Relaxed structures: CoPt3Ni4

In CoPt3Ni4, one Pt atom in 12 (site 3 of 3) was replaced by Al, Ga or Pb. All runs used one cell of 32 atoms, in which the atoms and the lattice relaxed.

CoPt3Ni4 (Cm), spin-polarized, relaxed in PBEsol:
{"group": "Cm", "cell": {"a": 15.203, "b": 3.707, "c": 3.59, "beta": 103.64}, "sites": [["Co", "2a", 0.2508, 0, 0.2507], ["Ni", "2a", 0.1307, 0.5, 0.1307], ["Ni", "2a", 0.2493, 0.5, 0.7493], ["Ni", "2a", 0.3698, 0, 0.8698], ["Ni", "2a", 0.4984, 0.5, 0.9984], ["Pt", "2a", 0.001, 0.5, 0.501], ["Pt", "2a", 0.1309, 0, 0.6309], ["Pt", "2a", 0.3693, 0.5, 0.3692]]}

Al substituting for Pt (site 3 of 3) in CoPt3Ni4 (Cm), 1 in 12, spin-polarized, relaxed in PBEsol:
32
Lattice="-7.3802 -0.0009 -0.0008 1.8457 -1.8 7.3574 -3.6892 7.1935 -0.0021" pbc="T T T"
Ni 0 0.006 0.028
Pt -5.505 1.798 0.024
Pt -1.876 1.796 0.024
Ni -7.382 3.59 0.022
Ni -3.688 3.607 0.016
Ni -7.379 7.183 0.021
Al -3.689 1.797 1.848
Ni -5.524 0.012 1.923
Ni -1.856 0.012 1.928
Pt -7.379 1.796 1.933
Ni -5.524 3.585 1.92
Ni -1.854 3.583 1.916
Pt -7.38 5.416 1.928
Pt -3.689 5.374 1.928
Ni 0.004 -0.012 3.69
Ni -3.692 0.056 3.661
Co -5.532 1.798 3.668
Co -1.846 1.797 3.672
Ni -3.689 3.539 3.65
Ni -7.38 3.606 3.679
Co -9.225 5.39 3.669
Co -5.535 5.395 3.671
Pt -5.529 -0.004 5.426
Pt -1.849 -0.003 5.434
Ni -7.383 1.794 5.434
Ni -3.685 1.796 5.438
Pt -5.529 3.588 5.418
Pt -1.849 3.606 5.42
Ni -7.375 5.394 5.44
Ni -3.693 5.395 5.442
Pt -7.379 3.596 7.342
Pt -3.689 3.595 7.344

Ga substituting for Pt (site 3 of 3) in CoPt3Ni4 (Cm), 1 in 12, spin-polarized, relaxed in PBEsol:
32
Lattice="-7.3838 -0.001 -0.0008 1.8465 -1.7994 7.3624 -3.6909 7.1907 -0.0023" pbc="T T T"
Ni 0.001 0.004 0.027
Pt -5.514 1.797 0.014
Pt -1.87 1.795 0.014
Ni -7.386 3.59 0.02
Ni -3.689 3.604 0.016
Ni -7.383 7.182 0.021
Ni -5.526 0.009 1.922
Ni -1.857 0.01 1.927
Pt -7.383 1.795 1.931
Ga -3.691 1.796 1.873
Ni -5.526 3.585 1.92
Ni -1.856 3.584 1.915
Pt -7.384 5.406 1.928
Pt -3.691 5.38 1.928
Ni -3.695 0.045 3.668
Ni 0.006 -0.01 3.693
Co -5.541 1.797 3.675
Co -1.842 1.796 3.676
Ni -3.69 3.547 3.657
Ni -7.383 3.603 3.682
Co -9.23 5.388 3.672
Co -5.538 5.392 3.672
Pt -5.532 -0.004 5.435
Pt -1.85 -0.003 5.437
Ni -7.386 1.795 5.433
Ni -3.687 1.796 5.443
Pt -5.532 3.589 5.424
Pt -1.85 3.603 5.425
Ni -7.379 5.391 5.44
Ni -3.694 5.391 5.442
Pt -7.382 3.595 7.345
Pt -3.691 3.594 7.349

Pb substituting for Pt (site 3 of 3) in CoPt3Ni4 (Cm), 1 in 12, spin-polarized, relaxed in PBEsol:
32
Lattice="-7.4494 -0.0014 -0.0016 1.8636 -1.8041 7.4287 -3.7234 7.2116 -0.0021" pbc="T T T"
Ni -7.451 3.617 0.014
Ni -3.723 7.2 0.026
Ni -5.645 -0.037 1.934
Ni -1.804 -0.036 1.937
Pt -7.448 1.802 1.939
Pb -3.726 1.803 1.936
Ni -5.645 3.641 1.929
Ni -1.802 3.64 1.929
Pt -3.726 5.358 1.935
Pt -7.445 5.454 1.935
Ni -0.004 -0.022 3.723
Ni -7.448 3.624 3.717
Co -9.311 5.402 3.696
Co -5.586 5.406 3.707
Ni -3.717 -0.04 3.772
Co -5.682 1.805 3.757
Co -1.767 1.803 3.766
Ni -3.722 3.643 3.767
Pt -5.589 -0.013 5.461
Pt -1.858 -0.01 5.496
Ni -7.45 1.806 5.502
Ni -3.72 1.807 5.47
Pt -5.588 3.6 5.479
Pt -1.857 3.63 5.48
Ni -7.444 5.395 5.496
Ni -3.725 5.408 5.497
Pt -3.753 0.001 7.384
Pt 0.031 -0.004 7.395
Ni -1.86 1.832 7.374
Pt -7.447 3.607 7.413
Pt -3.722 3.603 7.404
Ni -5.585 5.376 7.387
